Relaxed structures: PdCu3

Films of PdCu3 with (100) faces were cut to different thicknesses. Each has the bulk's composition, and bare surfaces. The in-plane lattice was held at the bulk's, and all atoms relaxed.

The (100) surface of PdCu3 (I4/mmm), 3.7 Å film, relaxed in r2SCAN:
8
Lattice="3.7099 0 0 0 7.2014 0 0 0 14.8474" pbc="T T F"
Pd 1.855 3.601 6.421
Cu 1.855 0 6.643
Cu 0 1.736 6.575
Cu 0 5.466 6.575
Cu 0 3.601 8.204
Cu 1.855 1.865 8.272
Cu 1.855 5.336 8.272
Pd 0 0 8.426

The (100) surface of PdCu3 (I4/mmm), 3.7 Å film, relaxed in PBEsol:
8
Lattice="3.6906 0 0 0 7.1678 0 0 0 14.8474" pbc="T T F"
Pd 1.845 3.584 6.439
Cu 1.845 0 6.633
Cu 0 1.737 6.574
Cu 0 5.431 6.574
Cu 0 3.584 8.214
Cu 1.845 1.847 8.274
Cu 1.845 5.321 8.274
Pd 0 0 8.409

The (100) surface of PdCu3 (I4/mmm), 5.5 Å film, relaxed in r2SCAN:
12
Lattice="3.7099 0 0 0 7.2014 0 0 0 16.6948" pbc="T T F"
Pd 1.855 3.601 6.455
Cu 1.855 0 6.593
Cu 0 1.796 6.573
Cu 0 5.405 6.573
Pd 0 0 8.347
Cu 1.855 1.853 8.347
Cu 0 3.601 8.347
Cu 1.855 5.348 8.347
Cu 1.855 0 10.101
Cu 0 1.796 10.122
Cu 0 5.405 10.122
Pd 1.855 3.601 10.239

The (100) surface of PdCu3 (I4/mmm), 5.5 Å film, relaxed in PBEsol:
12
Lattice="3.6906 0 0 0 7.1678 0 0 0 16.6948" pbc="T T F"
Pd 1.845 3.584 6.469
Cu 1.845 0 6.593
Cu 0 1.787 6.574
Cu 0 5.381 6.574
Pd 0 0 8.347
Cu 1.845 1.838 8.347
Cu 0 3.584 8.347
Cu 1.845 5.33 8.347
Cu 1.845 0 10.102
Cu 0 1.787 10.121
Cu 0 5.381 10.121
Pd 1.845 3.584 10.225

The (100) surface of PdCu3 (I4/mmm), 7.4 Å film, relaxed in r2SCAN:
16
Lattice="3.7099 0 0 0 7.2014 0 0 0 18.5421" pbc="T T F"
Pd 1.855 3.601 6.468
Cu 1.855 0 6.579
Cu 0 1.792 6.562
Cu 0 5.41 6.562
Cu 1.855 1.82 8.325
Cu 0 3.601 8.318
Cu 1.855 5.381 8.325
Pd 0 0 8.35
Cu 1.855 0 10.224
Cu 0 1.78 10.217
Pd 1.855 3.601 10.192
Cu 0 5.421 10.217
Cu 1.855 1.809 11.98
Cu 0 3.601 11.963
Cu 1.855 5.393 11.98
Pd 0 0 12.074

The (100) surface of PdCu3 (I4/mmm), 7.4 Å film, relaxed in PBEsol:
16
Lattice="3.6906 0 0 0 7.1678 0 0 0 18.5421" pbc="T T F"
Pd 1.845 3.584 6.486
Cu 1.845 0 6.588
Cu 0 1.784 6.571
Cu 0 5.384 6.571
Cu 1.845 1.809 8.332
Cu 0 3.584 8.325
Cu 1.845 5.358 8.332
Pd 0 0 8.354
Cu 1.845 0 10.217
Cu 0 1.774 10.21
Pd 1.845 3.584 10.188
Cu 0 5.393 10.21
Cu 1.845 1.8 11.971
Cu 0 3.584 11.954
Cu 1.845 5.368 11.971
Pd 0 0 12.056

The (100) surface of PdCu3 (I4/mmm), 9.2 Å film, relaxed in r2SCAN:
20
Lattice="3.7099 0 0 0 7.2014 0 0 0 20.3895" pbc="T T F"
Pd 1.855 3.601 6.454
Cu 1.855 0 6.573
Cu 0 1.787 6.554
Cu 0 5.414 6.554
Cu 1.855 1.824 8.324
Cu 0 3.601 8.311
Cu 1.855 5.377 8.324
Pd 0 0 8.356
Cu 1.855 0 10.195
Cu 0 1.813 10.195
Pd 1.855 3.601 10.195
Cu 0 5.389 10.195
Pd 0 0 12.034
Cu 1.855 1.824 12.066
Cu 0 3.601 12.079
Cu 1.855 5.377 12.066
Cu 1.855 0 13.817
Cu 0 1.787 13.835
Cu 0 5.414 13.835
Pd 1.855 3.601 13.936

The (100) surface of PdCu3 (I4/mmm), 9.2 Å film, relaxed in PBEsol:
20
Lattice="3.6906 0 0 0 7.1678 0 0 0 20.3895" pbc="T T F"
Pd 1.845 3.584 6.48
Cu 1.845 0 6.587
Cu 0 1.78 6.569
Cu 0 5.388 6.569
Cu 1.845 1.812 8.337
Cu 0 3.584 8.324
Cu 1.845 5.355 8.337
Pd 0 0 8.363
Cu 1.845 0 10.195
Cu 0 1.803 10.195
Pd 1.845 3.584 10.195
Cu 0 5.365 10.195
Pd 0 0 12.027
Cu 1.845 1.812 12.053
Cu 0 3.584 12.065
Cu 1.845 5.355 12.053
Cu 1.845 0 13.803
Cu 0 1.78 13.82
Cu 0 5.388 13.82
Pd 1.845 3.584 13.91
